Crystal record: Hf5In (P4/mmm)

The starting structure is a calculated one from the Alexandria database (agm002154946).

Structure relaxed by r2SCAN in our DFT code. Also run on that structure: the hybrid HSE06 (our DFT code). Relaxed separately: PBEsol (our DFT code) and the machine-learned potential PET-OMat-S.

Computing times, on virtual CPUs of a shared AMD EPYC server
Method | k-points | One run
r2SCAN (our DFT code) | 12×12×3 | 53 s on 1 CPU
r2SCAN (VASP) | 12×12×3 | not given
PBEsol (our DFT code) | 12×12×3 | 35 s on 1 CPU
r2SCAN-L (VASP) | 12×12×3 | not given
r2SCAN+SOC (our DFT code) | 12×12×3 | 72 s on 2 CPUs
MS-B86bl (VASP) | 12×12×3 | not given
HSE06 (our DFT code) | 11×11×3 | 36 s on 8 CPUs
PET-OMat-S | n/a | under 1 s on 1 CPU
One run is the wall time to compute the 6-atom cell from scratch, at fixed geometry with those k-points, plus any analysis of its bands, orbitals and charges, which differs between methods.

HSE06 tends to make a metal's bands too wide and its moments too large, so a GGA is often nearer to measurement. The density of states is a broadened average over interpolated bands, and can be 20% or more from the value at the Fermi level itself.

data_Hf5In
_symmetry_space_group_name_H-M 'P4/mmm'
_symmetry_Int_Tables_number 123
_cell_length_a 3.139
_cell_length_b 3.139
_cell_length_c 13.555
_cell_angle_alpha 90
_cell_angle_beta 90
_cell_angle_gamma 90
loop_
_atom_site_label
_atom_site_fract_x
_atom_site_fract_y
_atom_site_fract_z
In1 0.5 0.5 0.5
Hf1 0 0 0
Hf2 0 0 0.3307
Hf3 0.5 0.5 0.168

Property | Method and value
Formation energy (eV/atom) | r2SCAN gives −0.072, PBEsol gives −0.065, PET-OMat-S gives −0.040
Volume per atom (Å³) | r2SCAN gives 22.26, PBEsol gives 21.50, PET-OMat-S gives 22.43
Bulk modulus (GPa) | PBEsol gives 105, PET-OMat-S gives 88
Density of states at E_F (states/eV per atom) | r2SCAN gives 1.03, HSE06 gives 0.73, PBEsol gives 1.15
Shear modulus (GPa) | PBEsol gives 51, PET-OMat-S gives 35
Debye temperature from elasticity (K) | PBEsol gives 236, PET-OMat-S gives 198
Highest phonon at Γ (cm⁻¹) | PBEsol gives 149, PET-OMat-S gives 129

It has no band gap in r2SCAN, and the states at the Fermi level are mainly Hf d. It has none in HSE06 either.

At 0 K, PBEsol finds no imaginary vibration at the zone centre.